Relaxed structures from a DFT study of interstitial W in Pb2ZrTiO6 (R3m)

They can include metastable forms and reference structures, such as a clean host or a free molecule. Learned potentials proposed many of the starting structures, and made any amorphous part.

A periodic cell (O78Pb26Ti13WZr13, charge +5, atomic moments summing to 0.9 μB), relaxed in r2SCAN:
131
Lattice="11.4679 -3.3105 4.7477 8.6009 1.6552 -9.4954 2.867 8.2762 9.4954" pbc="T T T"
O 9.981 2.534 -7.628
Ti 8.569 1.711 -6.237
O 7.202 0.892 -5.252
O 10.111 1.02 -5.275
O 8.531 3.393 -5.329
O 12.997 0.926 -5.174
O 15.813 0.946 -5.222
Pb 11.363 3.359 -4.831
Zr 11.426 0.021 -3.889
Zr 17.185 0.032 -3.838
Zr 8.547 4.99 -3.841
O 12.972 -0.934 -2.916
O 18.721 -0.942 -2.853
O 15.686 -0.836 -2.85
Pb 14.082 1.589 -2.886
O 10.063 4.01 -2.871
O 5.915 1.736 -2.773
O 12.781 4.129 -2.847
O 6.977 4.201 -2.839
O 11.597 1.712 -2.75
O 17.356 1.728 -2.705
Pb 8.64 1.487 -2.457
Pb 11.285 6.635 -2.46
Ti 14.351 -1.662 -1.539
Ti 5.947 3.308 -1.527
Ti 11.37 3.363 -1.515
Ti 17.224 3.355 -1.512
O 14.282 0.092 -0.726
O 4.162 2.775 -0.687
O 11.343 5.053 -0.591
O 8.668 0.037 -0.537
O 2.854 0.053 -0.536
O 10.028 2.524 -0.52
O 18.791 2.691 -0.533
O 12.891 2.764 -0.471
O 15.813 -2.309 -0.442
O 7.177 2.548 -0.444
O 13.019 7.381 -0.436
O 10.105 7.593 -0.447
O 15.934 2.662 -0.333
Pb 17.24 -0.207 -0.177
Pb 14.218 5.17 -0.244
Pb 11.333 -0.162 -0.134
Pb 5.733 -0.119 -0.014
Pb 8.705 4.926 0.009
Zr 14.33 1.755 0.393
Zr 8.611 1.65 0.923
Zr 2.868 1.766 0.88
Zr 11.482 6.626 0.936
Zr 17.135 6.562 0.941
O 15.741 0.461 1.713
O 12.952 0.635 1.794
Pb 14.275 -2.183 1.893
O 4.389 0.829 1.859
O 7.111 0.768 1.916
O 10.192 0.785 1.907
O 12.985 5.484 1.852
O 15.648 5.497 1.853
O 18.704 5.734 1.942
O 9.969 5.794 1.93
O 11.501 -1.581 1.997
O 8.735 3.396 1.974
O 20.197 3.386 2.01
O 3.004 3.453 2.034
O 7.288 5.727 1.97
O 11.645 8.368 1.97
Pb 14.203 8.581 2.232
Pb 8.43 -1.801 2.267
Pb 5.646 3.333 2.339
Pb 11.414 3.334 2.32
Pb 17.045 3.297 2.32
Pb 8.585 8.24 2.315
O 14.495 2.491 2.389
W 14.397 0.569 3.012
Ti 11.317 0.012 3.238
Ti 5.762 0.036 3.252
Ti 8.595 4.976 3.3
Ti 20.064 4.963 3.299
Ti 14.315 5.139 3.297
O 13.116 -0.466 4.099
O 14.298 6.743 4.101
O 5.773 1.708 4.204
O 11.468 1.72 4.175
O 17.155 1.695 4.184
O 10.129 4.265 4.237
O 8.651 6.668 4.226
O 20.051 6.678 4.206
O 10.16 -0.819 4.34
O 7.267 4.121 4.291
O 12.978 4.211 4.322
O 18.682 4.18 4.282
O 4.42 4.269 4.273
O 15.761 4.25 4.305
Pb 5.558 6.469 4.601
Pb 8.494 1.713 4.677
Pb 11.399 6.545 4.731
Pb 17.228 6.565 4.713
Pb 22.824 6.575 4.681
Pb 14.369 2.323 5.103
Zr 17.316 3.307 5.646
Zr 5.714 3.314 5.69
Zr 11.412 3.327 5.651
Zr 8.632 8.251 5.667
O 9.919 2.479 6.622
O 7.258 2.388 6.688
O 5.864 5.047 6.748
O 11.47 5.082 6.729
O 17.357 5.073 6.711
O 4.395 7.384 6.689
O 10.152 7.41 6.701
O 12.837 7.443 6.671
O 7.113 7.468 6.726
O 15.785 2.592 6.822
O 12.915 2.493 6.869
Pb 11.319 0.037 7.019
Pb 8.492 4.959 7.044
Pb 14.31 5.066 7.157
Ti 11.404 6.587 8.033
Ti 14.296 1.64 8.125
Ti 5.733 6.633 8.069
O 8.705 3.416 8.901
O 7.202 5.847 9.027
O 15.82 5.848 9.013
O 12.967 5.887 8.995
O 13.031 0.796 9.139
O 14.408 3.33 9.053
O 10.068 5.876 9.096
Pb 11.322 3.27 9.419
Zr 14.248 4.941 10.444
O 12.788 4.131 11.474
O 8.636 6.686 11.468

A periodic cell (O78Pb26Ti13WZr13, atomic moments summing to 1.8 μB), relaxed in r2SCAN:
131
Lattice="11.4679 -3.3105 4.7477 8.6009 1.6552 -9.4954 2.867 8.2762 9.4954" pbc="T T T"
O 9.958 2.435 -7.619
Ti 8.613 1.658 -6.25
O 8.598 3.331 -5.351
O 7.182 0.835 -5.309
O 12.9 0.828 -5.323
O 15.772 0.785 -5.313
O 10.05 0.88 -5.299
Pb 11.456 3.26 -4.765
Zr 8.584 4.976 -3.968
Zr 11.495 -0.04 -3.883
Zr 17.237 0.015 -3.867
O 18.736 -0.896 -2.895
O 15.687 -0.823 -2.863
O 5.703 1.74 -2.882
O 11.45 1.742 -2.894
O 17.183 1.775 -2.886
O 7.099 4.094 -2.872
O 10.073 4.051 -2.889
O 12.817 4.073 -2.874
O 12.994 -0.865 -2.845
Pb 11.783 6.738 -2.598
Pb 14.439 1.548 -2.462
Pb 8.785 1.679 -2.489
Ti 14.369 -1.679 -1.494
Ti 5.751 3.326 -1.536
Ti 11.601 3.276 -1.512
Ti 17.199 3.332 -1.497
Pb 9.156 5.277 -0.799
O 2.882 0.005 -0.573
O 12.93 2.382 -0.589
O 4.283 2.485 -0.58
O 10.084 2.474 -0.597
O 15.78 2.486 -0.568
O 18.629 2.474 -0.602
O 17.228 4.97 -0.558
O 12.934 7.472 -0.566
O 8.669 -0.02 -0.549
O 14.389 -0.023 -0.549
O 7.177 2.387 -0.538
O 11.639 4.892 -0.505
O 10.052 7.623 -0.502
Pb 11.536 0.036 -0.046
Pb 17.194 -0.033 -0.035
Pb 5.762 0.07 -0.018
Pb 14.357 5.017 -0.047
W 7.128 4.122 0.648
Zr 2.818 1.642 0.825
Zr 8.649 1.643 0.845
Zr 14.374 1.693 0.887
Zr 11.507 6.656 0.881
O 11.466 -1.556 1.904
O 7.164 0.703 1.89
O 12.872 0.733 1.872
O 4.42 0.839 1.863
O 10.174 0.776 1.872
O 15.839 0.754 1.872
O 2.882 3.421 1.871
O 14.309 3.439 1.876
O 19.983 3.393 1.885
O 7.255 5.791 1.935
O 10.027 5.752 1.89
O 13.028 5.799 1.875
O 15.709 5.75 1.871
O 18.699 5.751 1.876
O 11.516 8.387 1.904
O 8.611 3.387 1.959
Pb 8.65 -1.517 2.279
Pb 14.416 -1.507 2.274
Pb 11.457 3.466 2.276
Pb 17.352 3.467 2.264
Pb 8.654 8.214 2.3
Pb 14.33 8.272 2.31
Pb 5.288 3.091 2.428
Ti 11.487 0.051 3.237
Ti 8.576 4.958 3.222
Ti 14.362 4.978 3.238
Ti 20.102 5.087 3.228
Ti 5.766 -0.048 3.273
O 10.025 -0.771 4.175
O 12.908 -0.797 4.193
O 11.492 1.677 4.175
O 17.137 1.728 4.196
O 10.059 4.168 4.183
O 12.901 4.179 4.166
O 15.773 4.224 4.207
O 18.639 4.212 4.164
O 8.654 6.641 4.175
O 14.324 6.658 4.161
O 20.057 6.688 4.161
O 5.782 1.564 4.293
O 4.19 4.247 4.34
O 7.185 4.202 4.274
Pb 8.627 1.681 4.7
Pb 14.334 1.668 4.721
Pb 5.799 6.591 4.685
Pb 11.442 6.601 4.692
Pb 17.262 6.621 4.704
Zr 5.794 3.289 5.63
Zr 11.475 3.33 5.6
Zr 17.178 3.355 5.603
Zr 8.626 8.273 5.63
O 9.959 2.442 6.611
O 12.976 2.432 6.604
O 11.476 5.07 6.622
O 17.241 5.11 6.626
O 4.334 7.307 6.608
O 7.07 7.356 6.59
O 12.809 7.424 6.622
O 7.275 2.458 6.661
O 15.655 2.515 6.663
O 5.668 5.024 6.672
O 10.111 7.373 6.651
Pb 11.471 0.053 7.008
Pb 8.693 4.976 7.044
Pb 14.344 4.98 7.062
Ti 14.299 1.727 8.02
Ti 11.495 6.647 7.992
Ti 5.789 6.659 7.996
O 12.845 0.866 8.884
O 14.239 3.356 8.925
O 7.188 5.802 8.913
O 10.065 5.779 8.934
O 12.919 5.793 8.919
O 15.787 5.768 8.933
O 18.658 5.776 8.924
Pb 11.493 3.389 9.431
Zr 8.611 5.012 10.359
Zr 14.352 5.016 10.373
O 12.792 4.109 11.344
O 8.57 6.736 11.377
Pb 14.326 4.942 14.184

A periodic cell (O36Pb12Ti6WZr6, charge +6), relaxed in r2SCAN:
61
Lattice="5.7339 -6.621 -4.7477 -2.867 8.2762 -4.7477 5.7339 6.621 4.7477" pbc="T T T"
O 4.208 2.451 -7.57
Ti 3.051 1.663 -6.305
O 5.864 -1.539 -5.299
O 2.845 3.352 -5.339
O 7.235 6.001 -5.289
O 4.243 0.836 -5.18
O 1.405 5.892 -5.195
O 4.365 5.934 -5.206
O 4.399 -3.796 -4.947
Pb 5.741 3.162 -4.819
Pb 0.001 3.599 -4.219
Zr 2.896 4.998 -3.959
Zr 8.58 4.965 -3.949
Zr 5.642 -0.087 -3.789
O 4.387 8.826 -3.037
O 7.121 8.811 -3.008
O 4.206 -1.19 -2.879
Pb 8.537 1.382 -2.886
O 4.379 4.108 -2.866
O 7.033 4.146 -2.918
O 1.604 9.113 -2.88
O 7.248 -0.841 -2.831
O 5.717 1.72 -2.76
Pb 5.743 6.117 -2.808
O 2.826 6.705 -2.755
O -1.346 4.249 -2.697
O 1.438 4.151 -2.724
O 8.621 6.668 -2.728
Pb 5.606 -3.326 -2.508
Pb 2.816 1.794 -2.468
Pb -0.024 6.55 -2.461
O 5.763 10.763 -2.292
W 5.744 8.924 -1.753
Ti 8.58 -1.675 -1.589
Ti 2.694 8.259 -1.571
Ti 5.649 3.289 -1.509
Ti 2.845 -1.517 -1.45
Ti 0.06 3.341 -1.304
O 8.688 0.13 -0.772
O 4.485 7.847 -0.683
O 6.974 7.819 -0.683
O 2.915 0.089 -0.593
O 5.732 5.105 -0.649
O 2.883 10.018 -0.634
O 4.264 2.589 -0.515
O 4.321 12.541 -0.477
O 1.489 2.59 -0.434
O 7.126 2.774 -0.439
Pb 8.54 5.051 -0.37
O 1.488 7.555 -0.396
Pb 5.633 -0.155 -0.17
Pb 2.872 4.914 -0.186
Zr 8.574 1.737 0.363
Zr 5.795 6.63 0.838
Zr 2.868 1.694 0.916
O 4.182 5.914 1.737
O 7.274 5.666 1.837
O 2.977 3.439 1.952
O 5.76 8.424 2.03
Pb 5.703 3.306 2.243
Pb 5.721 6.434 4.521

A periodic cell (O78Pb26Ti13WZr13, charge +6), relaxed in r2SCAN:
131
Lattice="11.4679 -3.3105 4.7477 8.6009 1.6552 -9.4954 2.867 8.2762 9.4954" pbc="T T T"
O 9.965 2.514 -7.66
Ti 8.597 1.639 -6.241
O 7.176 0.875 -5.262
O 10.075 0.922 -5.301
O 12.884 0.935 -5.281
O 8.56 3.329 -5.319
O 15.715 0.854 -5.229
Pb 11.419 3.262 -4.783
Zr 11.453 -0.006 -3.879
Zr 17.251 -0.045 -3.869
Zr 8.547 4.939 -3.847
O 13.005 -0.875 -2.927
O 15.662 -0.835 -2.903
Pb 14.389 1.301 -2.927
O 6.963 4.115 -2.866
O 10.066 4.08 -2.854
O 18.729 -0.915 -2.841
O 5.777 1.704 -2.793
O 11.427 1.728 -2.788
O 17.134 1.727 -2.795
O 12.752 4.125 -2.81
Pb 8.686 1.482 -2.463
Pb 11.394 6.509 -2.435
Ti 14.348 -1.753 -1.54
Ti 5.905 3.269 -1.528
Ti 11.374 3.311 -1.515
Ti 17.256 3.288 -1.527
O 14.35 0.062 -0.768
O 4.091 2.83 -0.719
O 2.876 0.018 -0.567
O 8.685 0.004 -0.552
O 18.709 2.548 -0.569
O 11.324 5.017 -0.574
O 7.094 2.456 -0.451
O 9.939 2.549 -0.544
O 12.936 7.378 -0.493
O 10.047 7.507 -0.461
O 12.778 2.694 -0.381
O 15.859 2.706 -0.378
Pb 17.274 -0.266 -0.189
Pb 11.302 -0.23 -0.19
Pb 14.29 5.108 -0.211
Pb 5.76 -0.146 -0.044
Pb 8.715 4.887 -0.024
Pb 11.454 9.786 -0.033
Zr 14.318 1.713 0.323
Zr 2.874 1.72 0.849
Zr 8.599 1.626 0.903
Zr 17.137 6.529 0.913
Zr 11.501 6.555 0.944
O 12.976 0.478 1.699
O 15.671 0.493 1.713
O 4.385 0.856 1.834
O 12.997 5.448 1.844
O 15.661 5.438 1.843
O 7.095 0.705 1.894
O 10.218 0.83 1.865
O 9.963 5.734 1.929
O 7.286 5.759 1.944
O 18.705 5.779 1.928
O 11.547 8.345 1.929
Pb 14.345 -2.252 1.972
O 11.384 -1.598 1.969
O 8.607 3.375 1.952
O 20.038 3.384 1.952
O 2.884 3.47 1.954
Pb 8.471 -1.893 2.228
Pb 5.737 3.274 2.348
Pb 11.439 3.312 2.282
Pb 17.205 3.295 2.316
Pb 8.632 8.131 2.301
Pb 14.36 8.496 2.286
O 14.311 2.47 2.404
W 14.314 0.637 2.965
Ti 5.768 0.002 3.223
Ti 11.277 -0.019 3.194
Ti 8.582 4.93 3.284
Ti 20.103 4.922 3.282
Ti 14.336 5.052 3.326
O 13.09 -0.485 4.03
O 11.521 1.685 4.123
O 14.328 6.677 4.116
O 5.772 1.674 4.198
O 17.178 1.666 4.161
O 7.154 4.178 4.247
O 10.054 4.173 4.228
O 18.606 4.192 4.214
O 8.635 6.632 4.21
O 20.055 6.637 4.195
O 10.063 -0.767 4.292
O 15.721 4.144 4.298
O 4.345 4.179 4.271
O 12.949 4.176 4.307
Pb 5.702 6.401 4.649
Pb 8.546 1.631 4.715
Pb 11.455 6.526 4.74
Pb 17.273 6.508 4.665
Pb 14.376 2.079 5.209
Zr 11.416 3.293 5.595
Zr 17.305 3.286 5.61
Zr 5.706 3.234 5.697
Zr 8.65 8.214 5.65
O 9.957 2.386 6.606
O 12.843 7.372 6.645
O 7.304 2.504 6.678
O 5.737 5.041 6.684
O 11.401 5.041 6.703
O 17.295 5.063 6.666
O 4.392 7.412 6.683
O 7.08 7.403 6.662
O 10.162 7.411 6.687
O 12.977 2.541 6.781
O 15.746 2.541 6.783
Pb 8.568 4.827 7.027
Pb 11.492 -0.054 7.067
Pb 14.3 4.993 7.126
Ti 5.722 6.547 8.039
Ti 11.401 6.553 8.021
Ti 14.323 1.616 8.185
O 8.758 3.361 8.9
O 12.914 0.812 9.045
O 14.363 3.302 9.035
O 7.127 5.72 8.987
O 12.929 5.828 8.976
O 15.778 5.857 8.99
O 18.655 5.888 9.008
O 10.021 5.884 9.065
Pb 11.354 3.218 9.435
Zr 14.266 4.904 10.431
O 12.771 4.089 11.446
O 8.51 6.672 11.421

A periodic cell (O36Pb12Ti6WZr6, charge +6), relaxed in r2SCAN:
61
Lattice="5.7339 -6.621 -4.7477 -2.867 8.2762 -4.7477 5.7339 6.621 4.7477" pbc="T T T"
O 4.104 2.573 -7.608
Ti 2.799 1.656 -6.336
W 6.577 4.303 -6.082
O 7.362 5.905 -5.465
O 4.959 5.229 -5.448
O 1.613 5.814 -5.367
O 5.554 -1.704 -5.276
O 4.25 0.825 -5.207
O 2.871 3.24 -5.149
Pb 2.933 -1.541 -4.887
Pb 0.086 3.337 -4.894
Pb 5.15 2.752 -4.485
Zr 5.779 -0.185 -3.87
Zr 2.807 4.999 -3.835
Zr 8.727 5.025 -3.847
O 0.229 1.816 -2.857
O 8.548 6.787 -2.893
O 4.114 -0.809 -2.838
O 4.276 3.984 -2.767
O 1.3 4.331 -2.793
O 2.861 6.813 -2.823
O 4.02 9.292 -2.801
O 5.805 1.616 -2.738
O 7.072 4.245 -2.714
O 7.152 9.114 -2.687
Pb 5.746 -3.488 -2.554
O 7.03 -1.123 -2.61
Pb 2.708 1.463 -2.597
Pb 8.507 1.938 -2.619
Pb 5.918 6.51 -2.541
Pb 0.114 6.602 -2.414
O 1.139 9.36 -2.439
Ti 8.578 -1.328 -1.65
Ti 2.915 8.256 -1.567
Ti 3.018 -1.706 -1.498
Ti -0.057 3.268 -1.507
Ti 5.74 3.382 -1.457
O 7.163 7.349 -0.576
O 2.791 -0.078 -0.49
O 10.088 2.332 -0.54
O 4.409 2.367 -0.455
O 7.15 2.528 -0.5
O 1.45 2.599 -0.524
O 5.487 4.989 -0.483
O 1.463 7.296 -0.496
O 4.252 7.73 -0.463
O 2.372 10.082 -0.475
O 4.438 12.262 -0.533
O 8.391 -0.086 -0.353
Pb 5.799 0.273 -0.289
Pb 2.956 4.975 -0.346
Pb 0.076 0.029 -0.175
Zr 2.801 1.6 0.627
Zr 5.688 6.715 0.846
Zr 8.621 1.644 0.868
O 3.153 3.437 1.803
O 8.606 3.446 1.861
O 7.137 5.767 1.941
O 4.038 6.029 1.9
O 4.308 10.553 1.899
Pb 6.243 3.53 1.972

A periodic cell (O78Pb26Ti13WZr13, charge +6), relaxed in r2SCAN:
131
Lattice="11.4679 -3.3105 4.7477 8.6009 1.6552 -9.4954 2.867 8.2762 9.4954" pbc="T T T"
O 9.907 2.525 -7.606
Ti 8.615 1.572 -6.285
O 10.049 0.779 -5.355
O 7.221 0.634 -5.337
O 12.914 0.787 -5.285
O 15.786 0.878 -5.266
O 8.528 3.17 -5.239
Pb 11.636 3.319 -4.952
Zr 11.446 0.035 -3.879
Zr 17.245 -0.003 -3.837
O 5.868 1.747 -2.86
O 17.334 1.775 -2.879
O 11.339 1.876 -2.891
O 6.999 4.233 -2.898
O 12.665 4.23 -2.871
O 12.89 -0.937 -2.847
O 18.673 -0.949 -2.812
O 15.604 -0.667 -2.789
Pb 14.494 1.552 -2.487
O 9.777 4.393 -2.519
Pb 8.611 1.583 -2.446
Ti 5.645 3.26 -1.596
Ti 14.378 -1.685 -1.513
Ti 11.473 3.236 -1.536
Ti 17.199 3.323 -1.527
W 9.473 5.967 -1.432
O 10.258 7.53 -0.77
O 8.47 -0.028 -0.56
O 15.839 2.334 -0.58
O 4.324 2.383 -0.605
O 18.724 2.624 -0.614
O 11.014 5.098 -0.571
O 13.033 7.274 -0.554
O 2.756 -0.023 -0.549
O 14.189 -0.019 -0.518
O 10.047 2.394 -0.547
O 7.15 2.519 -0.479
O 12.853 2.638 -0.509
O 17.047 4.929 -0.52
Pb 17.106 -0.104 -0.137
Pb 11.599 -0.048 -0.092
Pb 14.468 4.983 -0.098
Pb 5.765 0.018 -0.046
Pb 8.034 4.454 0.211
Zr 19.938 1.529 0.591
Zr 8.669 1.528 0.878
Zr 2.89 1.629 0.87
Zr 14.325 1.661 0.863
Zr 11.562 6.587 0.937
O 20.41 3.419 1.703
O 15.577 5.888 1.849
O 11.505 8.382 1.804
O 11.676 -1.555 1.864
O 10.062 0.583 1.916
O 4.37 0.725 1.893
O 7.093 0.739 1.916
O 15.789 0.705 1.91
O 12.746 0.935 1.917
O 3.052 3.4 1.866
O 14.547 3.398 1.876
O 7.124 5.571 1.896
O 12.914 5.569 1.941
O 8.675 3.307 1.964
O 18.531 5.564 2.026
O 9.894 5.908 1.954
Pb 17.131 3.182 2.193
Pb 8.724 8.165 2.238
Pb 14.314 -1.74 2.256
Pb 8.642 -1.456 2.273
Pb 5.616 3.23 2.335
Pb 11.545 3.31 2.284
Pb 14.451 8.259 2.285
Ti 20.021 5.298 3.047
Ti 5.774 -0.049 3.246
Ti 11.503 -0.013 3.245
Ti 14.396 4.959 3.248
Ti 8.647 4.961 3.292
O 19.313 3.595 3.938
O 15.977 4.234 4.123
O 10.092 -0.958 4.181
O 12.942 -0.73 4.234
O 5.575 1.64 4.196
O 11.34 1.615 4.223
O 17.193 1.609 4.238
O 13.041 3.978 4.198
O 4.328 4.207 4.207
O 10.103 4.228 4.2
O 8.415 6.601 4.206
O 14.306 6.572 4.241
O 7.247 4.048 4.263
O 19.906 6.553 4.319
Pb 5.889 6.61 4.627
Pb 11.553 -3.269 4.68
Pb 14.301 1.59 4.657
Pb 8.698 1.68 4.67
Pb 11.52 6.664 4.67
Pb 17.132 6.707 4.709
Zr 5.815 3.231 5.608
Zr 11.506 3.318 5.599
Zr 8.626 8.249 5.632
Zr 17.086 3.294 5.657
O 9.879 2.597 6.627
O 5.77 5.039 6.602
O 17.37 5.078 6.582
O 10.053 7.247 6.644
O 4.304 7.296 6.647
O 7.016 7.477 6.625
O 12.743 7.515 6.636
O 12.859 2.229 6.667
O 7.182 2.297 6.68
O 15.575 2.603 6.656
O 11.612 5.016 6.686
Pb 3.435 5.081 6.666
Pb 11.513 -0.004 6.834
Pb 8.696 4.957 7.01
Pb 14.364 5.071 6.997
Ti 14.291 1.614 7.998
Ti 5.799 6.618 8.03
Ti 11.479 6.599 7.986
O 12.996 0.587 8.893
O 15.815 5.68 8.898
O 7.255 5.874 8.926
O 12.968 5.873 8.912
O 14.114 3.239 8.999
O 10.132 5.636 8.972
O 18.673 5.905 8.977
Pb 11.598 3.403 9.138
Zr 14.371 4.99 10.331
Zr 8.604 4.965 10.356
O 12.675 4.341 11.345
O 8.622 6.693 11.413

A periodic cell (O36Pb12Ti6WZr6, charge +6), relaxed in r2SCAN:
61
Lattice="5.7339 -6.621 -4.7477 -2.867 8.2762 -4.7477 5.7339 6.621 4.7477" pbc="T T T"
O 4.152 2.5 -7.536
Ti 2.89 1.727 -6.221
O 7.147 5.753 -5.318
O 4.456 -4.05 -5.234
O 5.93 -1.624 -5.175
O 4.312 0.838 -5.168
O 2.806 3.309 -5.224
O 4.382 5.709 -5.183
O 1.345 5.757 -5.148
Pb 0.136 3.428 -4.862
Pb 5.774 3.473 -4.916
Pb 2.016 7.795 -4.623
Zr 5.621 -0.052 -3.857
Zr 8.59 4.987 -3.921
Zr 2.935 4.929 -3.811
O 4.223 9.016 -3.768
O 7.065 3.975 -2.954
O 4.174 -0.976 -2.781
Pb 9.055 1.994 -2.841
O 4.368 3.89 -2.8
O 1.429 3.993 -2.799
O 8.671 6.658 -2.752
O 2.739 6.686 -2.736
O 7.142 8.921 -2.691
O 1.442 9.035 -2.738
Pb 2.727 1.695 -2.525
Pb 5.809 6.805 -2.514
Pb -0.252 6.513 -2.446
Pb 5.859 -3.231 -2.341
O 7.051 -0.681 -2.306
O 5.806 1.452 -2.283
Ti 2.707 -1.708 -1.662
Ti 8.744 -1.735 -1.614
Ti 0.129 3.372 -1.45
Ti 5.664 3.423 -1.533
Ti 2.7 8.174 -1.356
W 6.997 0.708 -0.951
O 8.803 0.17 -0.741
O 7.42 2.535 -0.714
O 1.501 2.457 -0.555
O 5.875 4.974 -0.565
O 4.341 7.481 -0.635
O 2.993 9.919 -0.623
O 7.255 7.368 -0.475
O 4.224 12.532 -0.485
O 2.787 -0.007 -0.429
O 4.376 2.656 -0.316
Pb 8.482 5.202 -0.295
Pb 2.955 4.916 -0.235
O 1.518 7.524 -0.177
Pb 0.211 -0.055 -0.129
Zr 5.704 6.641 0.833
Zr 2.827 1.734 0.911
Zr 8.957 1.826 0.889
O 4.129 5.694 1.784
O 2.61 3.519 1.884
O 7.203 5.766 1.942
O 5.727 8.36 1.922
O 4.417 10.773 1.948
O 8.396 3.284 2.1
Pb 5.827 3.146 2.169

A periodic cell (O36Pb12Ti6WZr6, charge +3, atomic moments summing to 0.9 μB), relaxed in r2SCAN:
61
Lattice="5.7339 -6.621 -4.7477 -2.867 8.2762 -4.7477 5.7339 6.621 4.7477" pbc="T T T"
O 4.273 2.372 -7.494
Pb 3.532 4.617 -6.722
Ti 2.798 1.582 -6.27
O 5.736 -1.549 -5.277
O 4.248 0.837 -5.167
Pb 0.102 3.549 -5.17
O 7.238 5.858 -5.235
O 1.402 5.751 -5.124
O 2.629 3.074 -5.019
O 4.444 6.111 -5.007
Pb 5.915 3.405 -4.788
Pb 2.724 8.149 -4.833
W 4.854 -2.801 -4.059
Zr 8.695 4.999 -3.971
Zr 5.797 0.129 -3.887
Zr 2.836 5.021 -3.773
O 3.289 -3.333 -2.959
O 4.484 -1.202 -2.94
Pb 2.86 1.734 -2.917
O 4.495 4.142 -2.895
O 1.455 9.03 -2.933
O 7.371 -0.778 -2.811
O 7.256 4.039 -2.816
O 8.749 6.615 -2.756
O 7.226 8.94 -2.85
O 4.223 8.98 -2.769
O 0.286 1.623 -2.659
O 5.722 1.756 -2.745
O 2.87 6.699 -2.71
Pb 5.585 6.594 -2.574
Pb 8.439 1.779 -2.529
O 1.644 3.953 -2.539
Pb -0.081 6.845 -2.469
Ti 0.061 3.29 -1.76
Ti 2.846 -1.6 -1.607
Ti 8.647 -1.535 -1.484
Ti 5.582 3.291 -1.474
Ti 2.903 8.292 -1.442
O 4.416 12.289 -0.697
O 2.889 -0.008 -0.632
O 8.813 0.096 -0.584
O 9.903 2.493 -0.576
O 4.097 2.625 -0.573
Pb 8.206 5.078 -0.609
O 2.794 9.953 -0.581
O 7.049 2.456 -0.474
O 5.701 4.943 -0.532
O 7.19 7.281 -0.548
O 1.396 7.556 -0.507
O 4.255 7.481 -0.405
Pb 11.339 0.108 -0.104
O 0.873 2.733 0.025
Pb 2.855 4.984 -0.042
Zr 2.848 1.63 0.789
Zr 8.44 1.551 0.819
Zr 5.729 6.638 0.88
O 7.386 5.624 1.783
O 4.544 10.66 1.777
O 2.943 3.361 1.993
O 4.359 5.645 1.956
Pb 5.54 3.391 2.205

A periodic cell (O36Pb12Ti6WZr6, charge +3, atomic moments summing to 0.9 μB), relaxed in r2SCAN:
61
Lattice="5.7339 -6.621 -4.7477 -2.867 8.2762 -4.7477 5.7339 6.621 4.7477" pbc="T T T"
O 2.995 0.14 -7.52
O 4.229 2.581 -7.522
Pb 2.906 4.801 -7.217
Ti 2.854 1.596 -6.251
O 5.625 -1.62 -5.259
O 4.44 0.985 -5.283
O 4.301 5.862 -5.275
O 7.201 5.877 -5.257
O 3.021 3.355 -5.239
O 1.472 5.871 -5.25
O 1.619 0.817 -5.124
Pb 5.53 3.188 -4.997
Pb 5.674 -6.061 -4.68
Zr 5.786 0.004 -3.937
Zr 2.799 4.917 -3.865
Zr 8.517 4.929 -3.799
O 5.795 1.816 -2.876
O 4.478 4.222 -2.898
O -1.267 4.264 -2.895
O 3.073 6.75 -2.879
O 7.317 -0.781 -2.804
O 4.22 -0.715 -2.798
O 4.211 9.194 -2.789
O 1.442 8.987 -2.749
O 1.462 4.177 -2.623
O 7.175 4.165 -2.625
Pb 5.516 6.491 -2.644
O 7.179 9.163 -2.579
Pb 2.789 1.576 -2.521
Pb 8.511 1.608 -2.472
Pb -0.158 6.585 -2.528
Ti 8.465 -1.683 -1.57
Ti 3.11 -1.598 -1.613
Ti 5.703 3.312 -1.628
Ti -0.031 3.353 -1.623
Ti 2.787 8.286 -1.485
O 4.189 2.575 -0.637
O 9.922 2.629 -0.602
O 4.39 7.572 -0.598
O 4.272 12.467 -0.584
O 2.846 0.018 -0.536
O 8.531 0.033 -0.496
O 1.35 2.516 -0.497
O 7.092 2.547 -0.458
O 5.596 4.994 -0.516
O 1.541 7.369 -0.5
O 2.936 9.879 -0.403
Pb 2.792 4.778 -0.293
Pb 5.446 9.885 -0.28
Pb 8.658 4.8 -0.222
Pb 5.859 -0.171 -0.138
Zr 5.76 6.733 0.629
Zr 2.881 1.61 0.827
Zr 8.623 1.647 0.89
Pb 5.654 2.797 1.516
O 2.872 3.462 1.87
O 8.666 3.494 1.881
O 5.691 8.458 1.854
O 7.173 5.827 1.997
O 4.446 5.797 2.1
W 5.813 5.001 3.153
